Computed properties of Sr4Mg3Zn2 (C2/m)

The starting structure is a calculated one from the Alexandria database (agm005618799).

Method
We optimised the atoms and lattice with plane-wave r2SCAN in our DFT code, keeping the symmetry. We then ran the hybrid HSE06 (our DFT code) on the result. For comparison we relaxed it with PBEsol (our DFT code) and the machine-learned potential PET-OMat-S.

Computing times, on virtual CPUs of a shared AMD EPYC server
Method | k-points | One run
r2SCAN (our DFT code) | 7×4×7 | 87 s on 1 CPU
r2SCAN (VASP) | 7×4×7 | not given
PBEsol (our DFT code) | 7×4×7 | 62 s on 1 CPU
r2SCAN+rVV10 (our DFT code) | 7×4×7 | 56 s on 1 CPU
HSE06 (our DFT code) | 7×4×7 | 40 s on 8 CPUs
PET-OMat-S | n/a | under 1 s on 1 CPU
One run is the wall time to compute the 9-atom cell from scratch, at fixed geometry with those k-points, plus any analysis of its bands, orbitals and charges, which differs between methods.

HSE06 tends to make a metal's bands too wide and its moments too large, so a GGA is often nearer to measurement. The density of states is a broadened average over interpolated bands, and can be 20% or more from the value at the Fermi level itself.

Structure
data_Sr4Mg3Zn2
_symmetry_space_group_name_H-M 'C2/m'
_symmetry_Int_Tables_number 12
_cell_length_a 17.587
_cell_length_b 4.455
_cell_length_c 8.049
_cell_angle_alpha 90
_cell_angle_beta 107.91
_cell_angle_gamma 90
loop_
_atom_site_label
_atom_site_fract_x
_atom_site_fract_y
_atom_site_fract_z
Mg1 0 0 0
Mg2 0.0914 0 0.7273
Zn1 0.4005 0 0.0419
Sr1 0.234 0 0.1942
Sr2 0.5794 0 0.3629

Stability
At 0 K, PBEsol finds no imaginary vibration at the zone centre.

Properties
Property | r2SCAN | HSE06 | PBEsol | PET-OMat-S
Formation energy (eV/atom) | −0.095 | n/a | −0.084 | −0.108
Volume per atom (Å³) | 33.33 | n/a | 32.07 | 33.67
Bulk modulus (GPa) | n/a | n/a | 21 | 20
Density of states at E_F (states/eV per atom) | 0.76 | 0.67 | 0.84 | n/a
Shear modulus (GPa) | n/a | n/a | 11 | 11
Debye temperature from elasticity (K) | n/a | n/a | 191 | 196
Highest phonon at Γ (cm⁻¹) | n/a | n/a | 219 | 211

It has no band gap in r2SCAN. It has none in HSE06 either.